Relaxed structures: HfSiS

In HfSiS, a fraction x of the Si atoms was replaced by Ge. Every composition used one cell of 12 atoms with 4 of these sites, and the atoms and the lattice relaxed.

HfSiS (P4/nmm), relaxed in PBEsol (VASP):
{"group": "P4/nmm", "origin": 2, "cell": {"a": 3.501, "c": 7.91}, "sites": [["Hf", "2c", 0.25, 0.25, 0.7295], ["S", "2c", 0.25, 0.25, 0.3805], ["Si", "2a", 0.25, 0.75, 0]]}

HfSiS (P4/nmm), relaxed in LDA (GPAW):
{"group": "P4/nmm", "origin": 2, "cell": {"a": 3.481, "c": 7.861}, "sites": [["Hf", "2c", 0.25, 0.25, 0.7291], ["S", "2c", 0.25, 0.25, 0.3808], ["Si", "2a", 0.25, 0.75, 0]]}

Hf4Si3GeS4 (I-42m), relaxed in LDA (GPAW):
{"group": "I-42m", "cell": {"a": 4.952, "c": 15.692}, "sites": [["Ge", "2a", 0, 0, 0], ["Hf", "8i", 0.248, 0.248, 0.3639], ["S", "8i", 0.2489, 0.2489, 0.1904], ["Si", "2b", 0, 0, 0.5], ["Si", "4c", 0, 0.5, 0]]}

Hf2SiGeS2 (P-4m2), relaxed in LDA (GPAW):
{"group": "P-4m2", "cell": {"a": 3.522, "c": 7.833}, "sites": [["Ge", "1a", 0, 0, 0], ["Hf", "2g", 0, 0.5, 0.2734], ["S", "2g", 0, 0.5, 0.6193], ["Si", "1b", 0.5, 0.5, 0]]}

Hf4SiGe3S4 (I-42m), relaxed in LDA (GPAW):
{"group": "I-42m", "cell": {"a": 5.01, "c": 15.643}, "sites": [["Ge", "2a", 0, 0, 0], ["Ge", "4c", 0, 0.5, 0], ["Hf", "8i", 0.2478, 0.2478, 0.6373], ["S", "8i", 0.2487, 0.2487, 0.8097], ["Si", "2b", 0, 0, 0.5]]}

HfGeS (P4/nmm), relaxed in LDA (GPAW):
{"group": "P4/nmm", "origin": 2, "cell": {"a": 3.564, "c": 7.81}, "sites": [["Ge", "2a", 0.25, 0.75, 0], ["Hf", "2c", 0.25, 0.25, 0.7242], ["S", "2c", 0.25, 0.25, 0.3805]]}
